Computed properties of Ba3Si (P63/mcm)

Ba3Si was modelled from Ba3C (P63/mcm; itself made from Ba3N by substitution) by replacing C by Si.

How was it computed?
GPAW relaxed the cell in PBE+D3(BJ), with GPAW's PBE PAW data sets, plane waves to 500 eV, Gaussian smearing of 0.1 eV, D3(BJ) dispersion.

Computing times, on virtual CPUs of a shared server
Method | k-points | One run
PBE+D3(BJ) (GPAW) | 6×6×5 | 2.3 min on 4 CPUs
One run is the wall time to compute the 8-atom cell from scratch, at fixed geometry with those k-points, plus any analysis of its bands, orbitals and charges, which differs between methods.

A machine-learned potential finds that this structure, once disturbed, distorts and gains at least 66 meV per atom. The density of states is a broadened average over interpolated bands, and can be 20% or more from the value at the Fermi level itself.

Where are the atoms?
The crystal is hexagonal (P63/mcm). Its primitive cell in extended XYZ format, in Å:
8
Lattice="8.0784 0 0 -4.0392 6.9961 0 0 0 7.5337" pbc="T T T"
Si 0 0 3.767
Si 0 0 0
Ba -2.738 4.742 5.65
Ba -1.301 2.254 1.883
Ba 2.738 4.742 1.883
Ba 5.476 0 5.65
Ba 1.301 2.254 5.65
Ba 2.603 0 1.883

What does the calculation predict?
Formation energy (eV/atom): PBE+D3(BJ) gives −0.050
Volume per atom (Å³): PBE+D3(BJ) gives 53.22
Density of states at E_F (states/eV per atom): PBE+D3(BJ) gives 1.53

It has no band gap in PBE+D3(BJ), and the states at the Fermi level are mainly Ba d and Ba p.

What is known of its stability?
At 0 K, local-orbital PBE+D3(BJ) in the program CP2K finds no imaginary vibration at the zone centre.